Relaxed structures: Na4OBrI

In Na4OBrI, every Na atom was replaced by Li, K or Cs. Each began in the structure of Na4OBrI, and the atoms and the lattice relaxed within its symmetry.

Na4OBrI (I4mm), relaxed in PBEsol (VASP):
{"group": "I4mm", "cell": {"a": 4.567, "c": 15.412}, "sites": [["Br", "2a", 0, 0, 0.5014], ["I", "2a", 0, 0, 0.1992], ["Na", "2a", 0, 0, 0], ["Na", "2a", 0, 0, 0.7054], ["Na", "4b", 0, 0.5, 0.3574], ["O", "2a", 0, 0, 0.854]]}

Na4OBrI (I4mm), relaxed in r2SCAN (VASP):
{"group": "I4mm", "cell": {"a": 4.563, "c": 15.431}, "sites": [["Br", "2a", 0, 0, 0.5002], ["I", "2a", 0, 0, 0.1994], ["Na", "2a", 0, 0, 0.7066], ["Na", "2a", 0, 0, 0.9996], ["Na", "4b", 0, 0.5, 0.3574], ["O", "2a", 0, 0, 0.8542]]}

Na4OBrI (I4mm), relaxed in LDA (SIESTA):
{"group": "I4mm", "cell": {"a": 4.475, "c": 15.099}, "sites": [["Br", "2a", 0, 0, 0.5024], ["I", "2a", 0, 0, 0.1989], ["Na", "2a", 0, 0, 0.0005], ["Na", "2a", 0, 0, 0.7044], ["Na", "4b", 0, 0.5, 0.3575], ["O", "2a", 0, 0, 0.8538]]}

Li4OBrI (I4mm), relaxed in PBEsol (VASP):
{"group": "I4mm", "cell": {"a": 3.973, "c": 14.571}, "sites": [["Br", "2a", 0, 0, 0.4932], ["I", "2a", 0, 0, 0.1918], ["Li", "2a", 0, 0, 0.7291], ["Li", "2a", 0, 0, 0.9858], ["Li", "4b", 0, 0.5, 0.3592], ["O", "2a", 0, 0, 0.8564]]}

Li4OBrI (I4mm), relaxed in r2SCAN (VASP):
{"group": "I4mm", "cell": {"a": 3.992, "c": 14.838}, "sites": [["Br", "2a", 0, 0, 0.4903], ["I", "2a", 0, 0, 0.1927], ["Li", "2a", 0, 0, 0.7318], ["Li", "2a", 0, 0, 0.9831], ["Li", "4b", 0, 0.5, 0.3601], ["O", "2a", 0, 0, 0.8566]]}

Li4OBrI (I4mm), relaxed in LDA (SIESTA):
{"group": "I4mm", "cell": {"a": 3.948, "c": 14.131}, "sites": [["Br", "2a", 0, 0, 0.4965], ["I", "2a", 0, 0, 0.1927], ["Li", "2a", 0, 0, 0.724], ["Li", "2a", 0, 0, 0.9885], ["Li", "4b", 0, 0.5, 0.3586], ["O", "2a", 0, 0, 0.8558]]}

K4OBrI (I4mm), relaxed in HSE06 (VASP):
{"group": "I4mm", "cell": {"a": 5.253, "c": 17.186}, "sites": [["Br", "2a", 0, 0, 0.4964], ["I", "2a", 0, 0, 0.2055], ["K", "2a", 0, 0, 0.002], ["K", "2a", 0, 0, 0.7031], ["K", "4b", 0, 0.5, 0.3571], ["O", "2a", 0, 0, 0.8536]]}

K4OBrI (I4mm), relaxed in PBEsol (VASP):
{"group": "I4mm", "cell": {"a": 5.186, "c": 16.896}, "sites": [["Br", "2a", 0, 0, 0.4958], ["I", "2a", 0, 0, 0.2068], ["K", "2a", 0, 0, 0.0029], ["K", "2a", 0, 0, 0.7016], ["K", "4b", 0, 0.5, 0.3572], ["O", "2a", 0, 0, 0.8532]]}

K4OBrI (I4mm), relaxed in LDA (SIESTA):
{"group": "I4mm", "cell": {"a": 5.04, "c": 16.461}, "sites": [["Br", "2a", 0, 0, 0.4958], ["I", "2a", 0, 0, 0.2072], ["K", "2a", 0, 0, 0.0036], ["K", "2a", 0, 0, 0.7002], ["K", "4b", 0, 0.5, 0.3577], ["O", "2a", 0, 0, 0.8527]]}

Cs4OBrI (I4mm), relaxed in HSE06 (VASP):
{"group": "I4mm", "cell": {"a": 5.889, "c": 18.712}, "sites": [["Br", "2a", 0, 0, 0.4897], ["Cs", "2a", 0, 0, 0.0013], ["Cs", "2a", 0, 0, 0.7041], ["Cs", "4b", 0, 0.5, 0.3575], ["I", "2a", 0, 0, 0.2115], ["O", "2a", 0, 0, 0.8531]]}

Cs4OBrI (I4mm), relaxed in PBEsol (VASP):
{"group": "I4mm", "cell": {"a": 5.778, "c": 18.344}, "sites": [["Br", "2a", 0, 0, 0.4892], ["Cs", "2a", 0, 0, 0.0024], ["Cs", "2a", 0, 0, 0.7019], ["Cs", "4b", 0, 0.5, 0.3581], ["I", "2a", 0, 0, 0.2132], ["O", "2a", 0, 0, 0.852]]}

Cs4OBrI (I4mm), relaxed in r2SCAN (VASP):
{"group": "I4mm", "cell": {"a": 5.85, "c": 18.69}, "sites": [["Br", "2a", 0, 0, 0.4904], ["Cs", "2a", 0, 0, 0.002], ["Cs", "2a", 0, 0, 0.7024], ["Cs", "4b", 0, 0.5, 0.358], ["I", "2a", 0, 0, 0.2119], ["O", "2a", 0, 0, 0.8522]]}

Cs4OBrI (I4mm), relaxed in LDA (SIESTA):
{"group": "I4mm", "cell": {"a": 5.569, "c": 17.882}, "sites": [["Br", "2a", 0, 0, 0.4914], ["Cs", "2a", 0, 0, 0.0032], ["Cs", "2a", 0, 0, 0.6987], ["Cs", "4b", 0, 0.5, 0.3598], ["I", "2a", 0, 0, 0.2126], ["O", "2a", 0, 0, 0.8494]]}
